HfIn2Ga (I-4m2)

This crystal was derived from ZrIn2Al (I-4m2) by replacing Zr by Hf, then replacing Al by Ga.

How was it computed?
Structure relaxed by r2SCAN in our DFT code. Relaxed separately: the hybrid HSE06 (our DFT code), PBEsol (our DFT code) and the machine-learned potential PET-OMat-S.

Computing times, on virtual CPUs of a shared AMD EPYC server
Method | k-points | One run
r2SCAN (our DFT code) | 9×9×9 | 38 s on 1 CPU
PBEsol (our DFT code) | 9×9×9 | 27 s on 1 CPU
r2SCAN+SOC (our DFT code) | 9×9×9 | 92 s on 1 CPU
OFR2 (VASP) | 9×9×9 | not given
HISS (our DFT code) | 7×7×7 | 64 s on 2 CPUs
HSE06 (our DFT code) | 7×7×7 | 35 s on 4 CPUs
PET-OMat-S | n/a | under 1 s on 1 CPU
One run is the wall time to compute the 4-atom cell from scratch, at fixed geometry with those k-points, plus any analysis of its bands, orbitals and charges, which differs between methods.

The Fermi velocity is from interpolated bands, which at times puts it 10 to 20% too low. HSE06 tends to make a metal's bands too wide and its moments too large, so a GGA is often nearer to measurement. The density of states is a broadened average over interpolated bands, and can be 20% or more from the value at the Fermi level itself.

Where are the atoms?
The crystal is tetragonal (I-4m2). Its primitive cell in extended XYZ format, in Å:
4
Lattice="0 -4.1453 0 -4.1453 0 0 2.0727 -2.0727 -4.7484" pbc="T T T"
Ga -2.073 -4.145 -2.374
Hf 0 0 0
In -2.073 -2.073 0
In 0 -2.073 -2.374

What is known of its stability?
At 0 K, r2SCAN finds no imaginary vibration at the zone centre.

What does the calculation predict?
Property | Method and value
Formation energy (eV/atom) | r2SCAN gives −0.179, HSE06 gives −0.180, PBEsol gives −0.177, PET-OMat-S gives −0.116
Volume per atom (Å³) | r2SCAN gives 20.40, HSE06 gives 20.56, PBEsol gives 19.99, PET-OMat-S gives 21.05
Bulk modulus (GPa) | HSE06 gives 91, PBEsol gives 93, PET-OMat-S gives 75
Density of states at E_F (states/eV per atom) | r2SCAN gives 0.30, HSE06 gives 0.26, PBEsol gives 0.33
Shear modulus (GPa) | HSE06 gives 50, PBEsol gives 49, PET-OMat-S gives 32
Debye temperature from elasticity (K) | HSE06 gives 276, PBEsol gives 272, PET-OMat-S gives 223
Highest phonon at Γ (cm⁻¹) | r2SCAN gives 176, HSE06 gives 177, PBEsol gives 175, PET-OMat-S gives 161
Mean Fermi velocity (10⁵ m/s) | r2SCAN gives 7.5, HSE06 gives 8.6, PBEsol gives 7.0

It has no band gap in r2SCAN, and the states at the Fermi level are mainly Hf d and In p. It has none in HISS or HSE06 either.